Relaxed structures: SiC

Biaxial strain was applied to SiC in the (0001) plane. Positive strain is tensile. The atoms and the rest of the lattice relaxed, so that the only stress is the imposed one.

SiC (P63mc), -1.6% biaxial strain in the (0001) plane, relaxed in PBEsol (VASP):
{"group": "P6_3mc", "cell": {"a": 3.03, "c": 10.116}, "sites": [["C", "2a", 0, 0, 0.001], ["C", "2b", "1/3", "2/3", 0.2504], ["Si", "2a", 0, 0, 0.1873], ["Si", "2b", "1/3", "2/3", 0.4373]]}

SiC (P63mc), -2.4% biaxial strain in the (0001) plane, other dimensions held, relaxed in PBEsol (VASP):
{"group": "P6_3mc", "cell": {"a": 3.006, "c": 10.081}, "sites": [["C", "2a", 0, 0, 0.0011], ["C", "2b", "1/3", "2/3", 0.2506], ["Si", "2a", 0, 0, 0.1871], ["Si", "2b", "1/3", "2/3", 0.4371]]}
